Relaxed structures: Ni4AlGe

One point defect at a time was put into Ni4AlGe: Ni vacancy (next to 3 Al, 2 Ge and 8 Ni); Ge vacancy; Al-on-Ge antisite. The perfect cell has 24 atoms. Its lattice was held, and the atoms relaxed.

A neutral Ni vacancy (next to 3 Al, 2 Ge and 8 Ni) in Ni4AlGe (Pmc21), 24-atom cell, relaxed in r2SCAN:
23
Lattice="3.7617 0 4.9594 -3.7617 0 4.9594 0 -7.2865 0" pbc="T T T"
Ni 0 -2.288 0.51
Al 0 -4.658 0.65
Ni 0 -0.224 2.461
Ni 0 -5.01 3.054
Al 0 -2.597 3.168
Ge -1.97 -6.119 3.721
Ge 1.97 -6.119 3.721
Ni -1.91 -1.309 3.851
Ni 1.91 -1.309 3.851
Ni -1.822 -3.816 4.419
Ni 1.822 -3.816 4.419
Ni 0 -7.053 4.916
Ni 0 -2.304 5.562
Al 0 -4.724 5.863
Ge -1.875 -1.092 6.242
Ge 1.875 -1.092 6.242
Ni -1.939 -5.995 6.326
Ni 1.939 -5.995 6.326
Ni -1.912 -3.471 6.875
Ni 1.912 -3.471 6.875
Ni 0 -0.119 7.437
Al 0 -2.758 8.114
Ni 0 -7.093 9.895

A neutral Ni vacancy (next to 3 Al, 2 Ge and 8 Ni) in Ni4AlGe (Pmc21), 24-atom cell, relaxed in PBEsol:
23
Lattice="3.7544 0 4.9503 -3.7544 0 4.9503 0 -7.2767 0" pbc="T T T"
Ni 0 -2.282 0.517
Al 0 -4.651 0.643
Ni 0 -0.217 2.454
Ni 0 -5.005 3.049
Al 0 -2.588 3.167
Ge -1.973 -6.102 3.709
Ge 1.973 -6.102 3.709
Ni -1.91 -1.3 3.842
Ni 1.91 -1.3 3.842
Ni -1.814 -3.804 4.416
Ni 1.814 -3.804 4.416
Ni 0 -7.052 4.902
Ni 0 -2.307 5.559
Al 0 -4.728 5.866
Ge -1.869 -1.092 6.233
Ge 1.869 -1.092 6.233
Ni -1.941 -5.993 6.303
Ni 1.941 -5.993 6.303
Ni -1.911 -3.473 6.867
Ni 1.911 -3.473 6.867
Ni 0 -0.108 7.416
Al 0 -2.763 8.105
Ni 0 -7.092 9.874

A neutral Ge vacancy in Ni4AlGe (Pmc21), 24-atom cell, relaxed in r2SCAN:
23
Lattice="3.7617 0 4.9594 -3.7617 0 4.9594 0 -7.2865 0" pbc="T T T"
Ni 0.011 -2.291 0.536
Al 0.011 -4.725 0.664
Ni -0.039 -0.204 2.46
Ni 0.096 -5.043 3.094
Al 0.018 -2.617 3.116
Ge -1.881 -6.141 3.806
Ni 1.881 -1.187 3.816
Ni -1.881 -1.285 3.894
Ni -1.881 -3.754 4.351
Ni 1.881 -3.756 4.376
Ni 0.021 -7.072 4.911
Ni -0.011 -2.291 5.496
Al -0.011 -4.725 5.623
Ge 1.881 -1.071 6.173
Ge -1.881 -1.075 6.285
Ni 1.881 -5.985 6.384
Ni -1.881 -6.036 6.599
Ni -1.881 -3.556 6.839
Ni 1.881 -3.503 6.839
Ni 0.039 -0.204 7.42
Ni -0.096 -5.043 8.053
Al -0.018 -2.617 8.075
Ni -0.021 -7.072 9.871

A neutral Ge vacancy in Ni4AlGe (Pmc21), 24-atom cell, relaxed in PBEsol:
23
Lattice="3.7544 0 4.9503 -3.7544 0 4.9503 0 -7.2767 0" pbc="T T T"
Ni 0.014 -2.292 0.537
Al 0.019 -4.727 0.664
Ni -0.048 -0.2 2.452
Ni 0.099 -5.035 3.097
Al 0.026 -2.607 3.11
Ge -1.877 -6.136 3.78
Ni 1.877 -1.142 3.802
Ni -1.877 -1.286 3.88
Ni -1.877 -3.745 4.338
Ni 1.877 -3.74 4.369
Ni 0.011 -7.069 4.902
Ni -0.014 -2.292 5.487
Al -0.019 -4.727 5.615
Ge 1.877 -1.081 6.16
Ni 1.877 -5.983 6.349
Ge -1.877 -1.065 6.259
Ni -1.877 -6.038 6.652
Ni -1.877 -3.558 6.822
Ni 1.877 -3.507 6.829
Ni 0.048 -0.2 7.403
Ni -0.099 -5.035 8.047
Al -0.026 -2.607 8.06
Ni -0.011 -7.069 9.852

A neutral Al-on-Ge antisite in Ni4AlGe (Pmc21), 24-atom cell, relaxed in r2SCAN:
24
Lattice="3.7617 0 4.9594 -3.7617 0 4.9594 0 -7.2865 0" pbc="T T T"
Al -0.013 -4.702 0.617
Ni 0.008 -2.297 0.556
Ni 0.007 -0.198 2.504
Ni -0.022 -4.985 3.005
Al -0.001 -2.602 3.132
Ge -1.881 -6.173 3.808
Al 1.881 -6.163 3.813
Ni -1.881 -1.287 3.914
Ni 1.881 -1.3 3.907
Ni -1.881 -3.775 4.356
Ni 1.881 -3.769 4.356
Ni -3.749 -7.098 4.975
Ni -0.012 -7.098 4.975
Ni -0.008 -2.297 5.515
Al 0.013 -4.702 5.577
Ge -1.881 -1.11 6.316
Ge 1.881 -1.087 6.26
Ni -1.881 -5.994 6.37
Ni 1.881 -5.995 6.382
Ni -1.881 -3.534 6.842
Ni 1.881 -3.486 6.824
Ni -0.007 -0.198 7.464
Ni 0.022 -4.985 7.964
Al 0.001 -2.602 8.091

A neutral Al-on-Ge antisite in Ni4AlGe (Pmc21), 24-atom cell, relaxed in PBEsol:
24
Lattice="3.7544 0 4.9503 -3.7544 0 4.9503 0 -7.2767 0" pbc="T T T"
Ni 0.012 -7.094 0.019
Al -0.013 -4.696 0.615
Ni 0.008 -2.294 0.554
Ni 0.006 -0.193 2.502
Ni -0.022 -4.977 2.999
Al -0.001 -2.597 3.124
Ge -1.877 -6.167 3.803
Al 1.877 -6.158 3.805
Ni -1.877 -1.285 3.907
Ni 1.877 -1.296 3.901
Ni -1.877 -3.768 4.346
Ni 1.877 -3.761 4.345
Ni -0.012 -7.094 4.969
Ni -0.008 -2.294 5.505
Al 0.013 -4.696 5.566
Ge -1.877 -1.105 6.305
Ge 1.877 -1.087 6.254
Ni -1.877 -5.987 6.357
Ni 1.877 -5.99 6.372
Ni -1.877 -3.53 6.826
Ni 1.877 -3.485 6.81
Ni -0.006 -0.193 7.452
Ni 0.022 -4.977 7.949
Al 0.001 -2.597 8.074
